Computed properties of CoInSn (P4/mbm)

This crystal was modelled from CoSn2 (I4/mcm) by making a 1 + 1 superlattice of Sn and In (001) planes.

Method
The geometry is from PBEsol (our DFT code, 420 eV cutoff) under symmetry constraints. Single-point runs followed with TASK (VASP). Values from the hybrid HSE06 (our DFT code) and the machine-learned potential MACE-MPA-0 follow a separate relaxation.

Computing times, on virtual CPUs of a shared AMD EPYC server
Method | k-points | One run
PBEsol (our DFT code) | 6×5×5 | 32 s on 1 CPU
TASK (VASP) | 6×5×5 | not given
r2SCAN (our DFT code) | 6×5×5 | 39 s on 1 CPU
HISS (our DFT code) | 6×5×5 | 46 s on 8 CPUs
HSE06 (our DFT code) | 6×5×5 | 50 s on 8 CPUs
MACE-MPA-0 | n/a | under 1 s on 1 CPU
One run is the wall time to compute the 12-atom cell from scratch, at fixed geometry with those k-points, plus any analysis of its bands, orbitals and charges, which differs between methods.

The properties listed below are for a state with no moment on Co. HSE06 tends to make a metal's bands too wide and its moments too large, so a GGA is often nearer to measurement. TASK is a meta-GGA for band gaps, whose exchange depends strongly on the kinetic energy density, with LDA correlation. The density of states is a broadened average over interpolated bands, and can be 20% or more from the value at the Fermi level itself.

Structure
The crystal is tetragonal (P4/mbm). Its primitive cell in extended XYZ format, in Å:
12
Lattice="0 0 5.4456 6.2773 0 0 0 6.2773 0" pbc="T T T"
Co 0 0 1.42
Co 3.139 3.139 4.025
Co 3.139 3.139 1.42
Co 0 0 4.025
In 5.051 1.912 0
In 1.226 4.365 0
In 4.365 5.051 0
In 1.912 1.226 0
Sn 2.123 5.262 2.723
Sn 4.154 1.016 2.723
Sn 1.016 2.123 2.723
Sn 5.262 4.154 2.723

Properties
Property | PBEsol | HSE06 | MACE-MPA-0 | TASK
Formation energy (eV/atom) | −0.086 | 0.173 | −0.048 | n/a
Volume per atom (Å³) | 17.88 | 18.07 | 18.58 | n/a
Bulk modulus (GPa) | 96 | n/a | 89 | n/a
Density of states within 0.4 eV of E_F (states/eV per atom) | 0.74 | 0.41 | n/a | 0.66
Shear modulus (GPa) | 52 | n/a | 47 | n/a
Debye temperature from elasticity (K) | 305 | n/a | 291 | n/a

It has no band gap in PBEsol, and the states at the Fermi level are mainly Co d. It has none in HISS or HSE06 either.

Stability
At 0 K, PBEsol finds no imaginary vibration at the zone centre.